Relaxed structures: Rb2ZnGe

One point defect at a time was put into Rb2ZnGe: Zn vacancy; Zn-on-Ge antisite. The perfect cell has 32 atoms. Its lattice was held, and the atoms relaxed.

Rb2ZnGe (Cmcm), relaxed in r2SCAN+D3(BJ):
{"group": "Cmcm", "cell": {"a": 10.854, "b": 7.85, "c": 6.307}, "sites": [["Ge", "4c", 0, 0.2289, 0.75], ["Rb", "8g", 0.1671, 0.3547, 0.25], ["Zn", "4a", 0, 0, 0]]}

A neutral Zn vacancy in Rb2ZnGe (Cmcm), 32-atom cell, relaxed in r2SCAN:
{"group": "P2/m", "cell": {"a": 10.165, "b": 10.964, "c": 10.165, "beta": 102.0}, "sites": [["Ge", "2m", 0.0171, 0, 0.2234], ["Ge", "2m", 0.4939, 0, 0.263], ["Ge", "2n", 0.2383, 0.5, 0.5128], ["Ge", "2n", 0.2619, 0.5, 0.9884], ["Rb", "4o", 0.0526, 0.3342, 0.1991], ["Rb", "4o", 0.1983, 0.1681, 0.5561], ["Rb", "4o", 0.2915, 0.1628, 0.9539], ["Rb", "4o", 0.4492, 0.3322, 0.3006], ["Zn", "1e", 0.5, 0.5, 0], ["Zn", "1f", 0, 0.5, 0.5], ["Zn", "1g", 0.5, 0, 0.5], ["Zn", "2m", 0.2561, 0, 0.257], ["Zn", "2n", 0.2502, 0.5, 0.7509]]}

A neutral Zn vacancy in Rb2ZnGe (Cmcm), 32-atom cell, relaxed in PBEsol:
{"group": "P2/m", "cell": {"a": 10.066, "b": 10.838, "c": 10.066, "beta": 102.35}, "sites": [["Ge", "2m", 0.0143, 0, 0.2126], ["Ge", "2m", 0.4971, 0, 0.2614], ["Ge", "2n", 0.2407, 0.5, 0.5111], ["Ge", "2n", 0.2599, 0.5, 0.9913], ["Rb", "4o", 0.0521, 0.3333, 0.1988], ["Rb", "4o", 0.198, 0.1689, 0.5552], ["Rb", "4o", 0.2924, 0.1643, 0.9546], ["Rb", "4o", 0.4499, 0.3313, 0.3004], ["Zn", "1e", 0.5, 0.5, 0], ["Zn", "1f", 0, 0.5, 0.5], ["Zn", "1g", 0.5, 0, 0.5], ["Zn", "2m", 0.2567, 0, 0.2553], ["Zn", "2n", 0.2505, 0.5, 0.7516]]}

A neutral Zn vacancy in Rb2ZnGe (Cmcm), 32-atom cell, relaxed in r2SCAN+D3(BJ):
{"group": "P2/m", "cell": {"a": 10.07, "b": 10.854, "c": 10.07, "beta": 102.44}, "sites": [["Ge", "2m", 0.0166, 0, 0.2169], ["Ge", "2m", 0.4976, 0, 0.262], ["Ge", "2n", 0.2397, 0.5, 0.5109], ["Ge", "2n", 0.2606, 0.5, 0.9894], ["Rb", "4o", 0.0534, 0.334, 0.1972], ["Rb", "4o", 0.1967, 0.1687, 0.5564], ["Rb", "4o", 0.2931, 0.1635, 0.9537], ["Rb", "4o", 0.4486, 0.3318, 0.3015], ["Zn", "1e", 0.5, 0.5, 0], ["Zn", "1f", 0, 0.5, 0.5], ["Zn", "1g", 0.5, 0, 0.5], ["Zn", "2m", 0.2582, 0, 0.2564], ["Zn", "2n", 0.2501, 0.5, 0.7505]]}

A neutral Zn-on-Ge antisite in Rb2ZnGe (Cmcm), 32-atom cell, spin-polarized, relaxed in r2SCAN:
{"group": "Amm2", "cell": {"a": 10.964, "b": 12.795, "c": 15.8}, "sites": [["Ge", "2a", 0, 0, 0.2638], ["Ge", "2a", 0, 0, 0.7608], ["Ge", "2b", 0.5, 0, 0.511], ["Ge", "4d", 0, 0.2482, 0.9885], ["Ge", "4e", 0.5, 0.2478, 0.2345], ["Rb", "4c", 0.1659, 0, 0.5518], ["Rb", "4c", 0.168, 0, 0.0529], ["Rb", "4c", 0.3315, 0, 0.3067], ["Rb", "4c", 0.3322, 0, 0.795], ["Rb", "8f", 0.167, 0.2483, 0.1987], ["Rb", "8f", 0.3334, 0.2484, 0.4485], ["Zn", "2b", 0.5, 0, 0.0018], ["Zn", "4d", 0, 0.1238, 0.8748], ["Zn", "4d", 0, 0.1261, 0.376], ["Zn", "4e", 0.5, 0.1051, 0.1331], ["Zn", "4e", 0.5, 0.1252, 0.6236]]}

A neutral Zn-on-Ge antisite in Rb2ZnGe (Cmcm), 32-atom cell, spin-polarized, relaxed in PBEsol (doubtful):
{"group": "Amm2", "cell": {"a": 10.838, "b": 12.621, "c": 15.684}, "sites": [["Ge", "2a", 0, 0, 0.2604], ["Ge", "2a", 0, 0, 0.7596], ["Ge", "2b", 0.5, 0, 0.5079], ["Ge", "4d", 0, 0.25, 0.9906], ["Ge", "4e", 0.5, 0.2475, 0.2353], ["Rb", "4c", 0.1666, 0, 0.5525], ["Rb", "4c", 0.1668, 0, 0.0523], ["Rb", "4c", 0.3293, 0, 0.3063], ["Rb", "4c", 0.3298, 0, 0.7948], ["Rb", "8f", 0.1676, 0.248, 0.1991], ["Rb", "8f", 0.3306, 0.2482, 0.4498], ["Zn", "2b", 0.5, 0, 0.9977], ["Zn", "4d", 0, 0.1242, 0.376], ["Zn", "4d", 0, 0.1248, 0.8751], ["Zn", "4e", 0.5, 0.1028, 0.1328], ["Zn", "4e", 0.5, 0.1231, 0.6237]]}

A neutral Zn-on-Ge antisite in Rb2ZnGe (Cmcm), 32-atom cell, spin-polarized, relaxed in r2SCAN+D3(BJ):
{"group": "Amm2", "cell": {"a": 10.854, "b": 12.614, "c": 15.7}, "sites": [["Ge", "2a", 0, 0, 0.2622], ["Ge", "2a", 0, 0, 0.7594], ["Ge", "2b", 0.5, 0, 0.5097], ["Ge", "4d", 0, 0.2483, 0.9898], ["Ge", "4e", 0.5, 0.2484, 0.2364], ["Rb", "4c", 0.1664, 0, 0.5524], ["Rb", "4c", 0.1687, 0, 0.0536], ["Rb", "4c", 0.3311, 0, 0.3071], ["Rb", "4c", 0.3318, 0, 0.7959], ["Rb", "8f", 0.1675, 0.2485, 0.1978], ["Rb", "8f", 0.333, 0.2485, 0.4476], ["Zn", "2b", 0.5, 0, 0.0014], ["Zn", "4d", 0, 0.1238, 0.8748], ["Zn", "4d", 0, 0.1261, 0.3758], ["Zn", "4e", 0.5, 0.1059, 0.1333], ["Zn", "4e", 0.5, 0.1252, 0.6237]]}
